Computed properties of ScLa2Al2 (Cmmm)

This crystal was derived from CaLa2Al2 (Cmmm) by replacing Ca by Sc.

The geometry is from PBEsol (our DFT code, 420 eV cutoff) under symmetry constraints.

Computing times, on virtual CPUs of a shared AMD EPYC server
Method | k-points | One run
PBEsol (our DFT code) | 9×9×9 | 37 s on 1 CPU
r2SCAN+SOC (VASP) | 9×9×9 | not given
mBEEF (VASP) | 9×9×9 | not given
HSE06 (our DFT code) | 7×7×7 | 35 s on 4 CPUs
HISS (our DFT code) | 7×7×7 | 49 s on 4 CPUs
One run is the wall time to compute the 5-atom cell from scratch, at fixed geometry with those k-points, plus any analysis of its bands, orbitals and charges, which differs between methods.

The cell's proportions changed by 28% as it relaxed. A machine-learned potential finds that this structure, once disturbed, distorts and gains at least 20 meV per atom. The plasma energy is the unscreened one, from the bands' slopes on the Fermi surface, which was sampled on a fine grid of its own, and not on the k-mesh. It is not the plasmon's energy, which is shifted by transitions between bands. Among metals that have been measured, Drude fits to optical data mostly come within 10% of such values for simple and noble metals. They are up to about 40% lower for transition metals and their compounds, and lower still for strongly correlated ones. The mean over directions is a root mean square. The product ρλ of resistivity and mean free path follows from the Fermi surface alone, which was sampled on a fine grid of its own, and not on the k-mesh. It assumes one mean free path λ for all electrons, and gives neither ρ nor λ by itself. The smaller it is, the less resistivity a thin film's or wire's surfaces add. As a guide to real films it is rough: among metals that have been measured, fits to resistivity against thickness match it for some, and are larger for most, at times tenfold. The mean over directions is a harmonic one.

{"space_group": "Cmmm (No. 65)", "abc_angstrom": [4.608, 15.242, 3.708], "angles": [90, 90, 90], "sites": [["Al", "4i", 0, 0.2016, 0], ["Sc", "2a", 0, 0, 0], ["La", "4j", 0, 0.3811, 0.5]]}

Method | Formation energy (eV/atom) | Volume per atom (Å³) | Drude plasma energy (mean over directions), in eV | Resistivity times mean free path, ρλ (mean over directions), in 10⁻¹⁶ Ω m²
PBEsol | −0.205 | 26.05 | 3.15 | 16.3

It has no band gap in PBEsol, and the states at the Fermi level are mainly La d and Sc d. It has none in HSE06 or HISS either. The machine-learned potential PET-MAD-S 1.6 has no result, as it relaxes the crystal to another structure.

At 0 K, PBEsol finds no imaginary vibration at the zone centre.